Relaxed structures: Ca3AlO

In Ca3AlO, a fraction x of the Al atoms was replaced by Pb. Every composition used one cell of 10 atoms with 2 of these sites, and the atoms and the lattice relaxed.

Ca3AlO (Pm-3m), relaxed in LDA (VASP):
{"group": "Pm-3m", "cell": {"a": 4.723}, "sites": [["Al", "1a", 0, 0, 0], ["Ca", "3c", 0, 0.5, 0.5], ["O", "1b", 0.5, 0.5, 0.5]]}

Ca3AlO (Pm-3m), relaxed in SG4 (VASP):
{"group": "Pm-3m", "cell": {"a": 4.798}, "sites": [["Al", "1a", 0, 0, 0], ["Ca", "3c", 0, 0.5, 0.5], ["O", "1b", 0.5, 0.5, 0.5]]}

Ca6AlPbO2 (Fm-3m), relaxed in PBEsol (our DFT code):
{"group": "Fm-3m", "cell": {"a": 9.58}, "sites": [["Al", "4b", 0, 0, 0.5], ["Ca", "24d", 0, 0.25, 0.25], ["O", "8c", 0.25, 0.25, 0.25], ["Pb", "4a", 0, 0, 0]]}

Ca6AlPbO2 (Fm-3m), relaxed in LDA (VASP):
{"group": "Fm-3m", "cell": {"a": 9.455}, "sites": [["Al", "4b", 0, 0, 0.5], ["Ca", "24d", 0, 0.25, 0.25], ["O", "8c", 0.25, 0.25, 0.25], ["Pb", "4a", 0, 0, 0]]}

Ca6AlPbO2 (Fm-3m), relaxed in SG4 (VASP):
{"group": "Fm-3m", "cell": {"a": 9.613}, "sites": [["Al", "4b", 0, 0, 0.5], ["Ca", "24d", 0, 0.25, 0.25], ["O", "8c", 0.25, 0.25, 0.25], ["Pb", "4a", 0, 0, 0]]}

Ca6AlPbO2 (Fm-3m), relaxed in HSE06 (our DFT code):
{"group": "Fm-3m", "cell": {"a": 9.682}, "sites": [["Al", "4b", 0, 0, 0.5], ["Ca", "24d", 0, 0.25, 0.25], ["O", "8c", 0.25, 0.25, 0.25], ["Pb", "4a", 0, 0, 0]]}

Ca3PbO (Pm-3m), relaxed in r2SCAN (our DFT code):
{"group": "Pm-3m", "cell": {"a": 4.837}, "sites": [["Ca", "3c", 0, 0.5, 0.5], ["O", "1b", 0.5, 0.5, 0.5], ["Pb", "1a", 0, 0, 0]]}

Ca3PbO (Pm-3m), relaxed in SG4 (VASP):
{"group": "Pm-3m", "cell": {"a": 4.816}, "sites": [["Ca", "3c", 0, 0.5, 0.5], ["O", "1b", 0.5, 0.5, 0.5], ["Pb", "1a", 0, 0, 0]]}

Ca3PbO (Pm-3m), relaxed in HSE06 (our DFT code):
{"group": "Pm-3m", "cell": {"a": 4.849}, "sites": [["Ca", "3c", 0, 0.5, 0.5], ["O", "1b", 0.5, 0.5, 0.5], ["Pb", "1a", 0, 0, 0]]}
